Relaxed structures: MgAl2S4

One point defect at a time was put into MgAl2S4: Mg vacancy; Al-on-Mg antisite. The perfect cell has 28 atoms. Its lattice was held, and the atoms relaxed.

MgAl2S4 (Pnma), relaxed in PBEsol (VASP):
{"group": "Pnma", "cell": {"a": 12.481, "b": 7.194, "c": 5.909}, "sites": [["Al", "4a", 0, 0, 0], ["Al", "4c", 0.0851, 0.75, 0.5903], ["Mg", "4c", 0.2347, 0.25, 0.5008], ["S", "4c", 0.075, 0.25, 0.2279], ["S", "4c", 0.0845, 0.75, 0.2118], ["S", "8d", 0.1588, 0.5031, 0.7618]]}

A neutral Mg vacancy in MgAl2S4 (Pnma), 28-atom cell, spin-polarized, relaxed in PBEsol (VASP):
27
Lattice="0 0 -5.909 0 -7.1939 0 -12.4807 0 0" pbc="T T T"
Mg -9.167 -5.395 -5.881
Al -0.014 -3.555 -5.891
Al -0.014 -0.042 -5.891
Al -5.262 -5.395 -5.34
S -1.134 -1.798 -4.736
S -0.958 -5.395 -4.583
S -10.523 -7.171 -4.483
S -10.523 -3.619 -4.483
S -4.303 -7.159 -4.336
S -4.303 -3.632 -4.336
S -7.239 -5.395 -4.248
S -7.317 -1.798 -4.208
Al -11.463 -5.395 -3.478
Mg -2.978 -5.395 -2.966
Mg -9.541 -1.798 -2.956
Al -6.211 -3.564 -2.927
Al -6.211 -0.033 -2.927
Al -1 -1.798 -2.511
S -5.199 -5.395 -1.659
S -5.27 -1.798 -1.584
S -1.846 -7.165 -1.52
S -8.215 -3.572 -1.53
S -1.846 -3.626 -1.52
S -8.215 -0.025 -1.53
S -11.509 -1.798 -1.35
S -11.435 -5.395 -1.238
Al -7.244 -1.798 -0.527

A neutral Al-on-Mg antisite in MgAl2S4 (Pnma), 28-atom cell, relaxed in PBEsol (VASP):
28
Lattice="0 0 -5.909 0 -7.1939 0 -12.4807 0 0" pbc="T T T"
Al -0.012 -3.592 -5.889
Al -3.305 -1.798 -5.895
Al -0.012 -0.005 -5.889
Al -5.148 -5.395 -5.403
S -1.115 -1.798 -4.648
S -10.508 -7.177 -4.494
S -0.946 -5.395 -4.535
S -10.508 -3.614 -4.494
S -4.215 -3.596 -4.409
S -4.215 -0.001 -4.409
S -7.148 -5.395 -4.338
S -7.278 -1.798 -4.211
Al -11.421 -5.395 -3.478
Al -6.23 -7.19 -2.972
Al -6.23 -3.601 -2.972
Mg -2.931 -5.395 -2.947
Mg -9.539 -1.798 -2.948
Al -1.099 -1.798 -2.412
S -5.165 -5.395 -1.734
S -8.203 -3.571 -1.551
S -5.241 -1.798 -1.593
S -8.203 -0.026 -1.551
S -2.051 -3.544 -1.361
S -2.051 -0.053 -1.361
S -11.576 -1.798 -1.347
S -11.465 -5.395 -1.242
Al -7.262 -1.798 -0.541
Mg -9.172 -5.395 -0.012
